Relaxed structures: YZnIn6

In YZnIn6, one In atom in 24 (site 1 of 2) was replaced by Al, Sn or Pb. All runs used one cell of 32 atoms, in which the atoms and the lattice relaxed.

Al substituting for In (site 1 of 2) in YZnIn6 (P4/mmm), 1 in 24, relaxed in r2SCAN:
{"group": "Fmmm", "cell": {"a": 13.258, "b": 13.361, "c": 17.233}, "sites": [["Al", "4a", 0, 0, 0], ["In", "4b", 0, 0, 0.5], ["In", "8e", 0.25, 0.25, 0], ["In", "8f", 0.25, 0.25, 0.25], ["In", "8i", 0, 0, 0.2509], ["In", "32p", 0.1282, 0.1159, 0.1225], ["In", "32p", 0.1338, 0.1171, 0.3751], ["Y", "8c", 0, 0.25, 0.25], ["Y", "8h", 0, 0.2498, 0.5], ["Zn", "8d", 0.25, 0, 0.25], ["Zn", "8g", 0.2416, 0, 0]]}

Al substituting for In (site 1 of 2) in YZnIn6 (P4/mmm), 1 in 24, relaxed in PBEsol:
{"group": "Fmmm", "cell": {"a": 13.153, "b": 13.232, "c": 17.054}, "sites": [["Al", "4a", 0, 0, 0], ["In", "4b", 0, 0, 0.5], ["In", "8e", 0.25, 0.25, 0], ["In", "8f", 0.25, 0.25, 0.25], ["In", "8i", 0, 0, 0.2508], ["In", "32p", 0.1283, 0.1164, 0.1225], ["In", "32p", 0.1327, 0.1181, 0.375], ["Y", "8c", 0, 0.25, 0.25], ["Y", "8h", 0, 0.2498, 0], ["Zn", "8d", 0.25, 0, 0.25], ["Zn", "8g", 0.2458, 0, 0]]}

Sn substituting for In (site 1 of 2) in YZnIn6 (P4/mmm), 1 in 24, relaxed in r2SCAN:
{"group": "Fmmm", "cell": {"a": 13.325, "b": 13.406, "c": 17.293}, "sites": [["In", "4b", 0, 0, 0.5], ["In", "8e", 0.25, 0.25, 0], ["In", "8f", 0.25, 0.25, 0.25], ["In", "8i", 0, 0, 0.2505], ["In", "32p", 0.1178, 0.134, 0.1263], ["In", "32p", 0.1182, 0.1316, 0.3755], ["Sn", "4a", 0, 0, 0], ["Y", "8d", 0.25, 0, 0.25], ["Y", "8g", 0.2457, 0, 0], ["Zn", "8c", 0, 0.25, 0.25], ["Zn", "8h", 0, 0.2474, 0.5]]}

Sn substituting for In (site 1 of 2) in YZnIn6 (P4/mmm), 1 in 24, relaxed in PBEsol:
{"group": "Fmmm", "cell": {"a": 13.202, "b": 13.28, "c": 17.121}, "sites": [["In", "4b", 0, 0, 0.5], ["In", "8e", 0.25, 0.25, 0], ["In", "8f", 0.25, 0.25, 0.25], ["In", "8i", 0, 0, 0.2505], ["In", "32p", 0.1185, 0.1331, 0.1262], ["In", "32p", 0.1188, 0.131, 0.3756], ["Sn", "4a", 0, 0, 0], ["Y", "8d", 0.25, 0, 0.25], ["Y", "8g", 0.2459, 0, 0], ["Zn", "8c", 0, 0.25, 0.25], ["Zn", "8h", 0, 0.2487, 0.5]]}

Pb substituting for In (site 1 of 2) in YZnIn6 (P4/mmm), 1 in 24, relaxed in r2SCAN:
{"group": "Fmmm", "cell": {"a": 13.292, "b": 13.503, "c": 17.317}, "sites": [["In", "4b", 0, 0, 0.5], ["In", "8e", 0.25, 0.25, 0], ["In", "8f", 0.25, 0.25, 0.25], ["In", "8i", 0, 0, 0.2499], ["In", "32p", 0.1183, 0.1315, 0.3755], ["In", "32p", 0.119, 0.1359, 0.1274], ["Pb", "4a", 0, 0, 0], ["Y", "8d", 0.25, 0, 0.25], ["Y", "8g", 0.2474, 0, 0], ["Zn", "8c", 0, 0.25, 0.25], ["Zn", "8h", 0, 0.2473, 0.5]]}

Pb substituting for In (site 1 of 2) in YZnIn6 (P4/mmm), 1 in 24, relaxed in PBEsol:
{"group": "Fmmm", "cell": {"a": 13.203, "b": 13.331, "c": 17.15}, "sites": [["In", "4b", 0, 0, 0.5], ["In", "8e", 0.25, 0.25, 0], ["In", "8f", 0.25, 0.25, 0.25], ["In", "8i", 0, 0, 0.25], ["In", "32p", 0.1187, 0.1309, 0.3755], ["In", "32p", 0.1196, 0.1346, 0.1273], ["Pb", "4a", 0, 0, 0], ["Y", "8d", 0.25, 0, 0.25], ["Y", "8g", 0.2477, 0, 0], ["Zn", "8c", 0, 0.25, 0.25], ["Zn", "8h", 0, 0.248, 0.5]]}
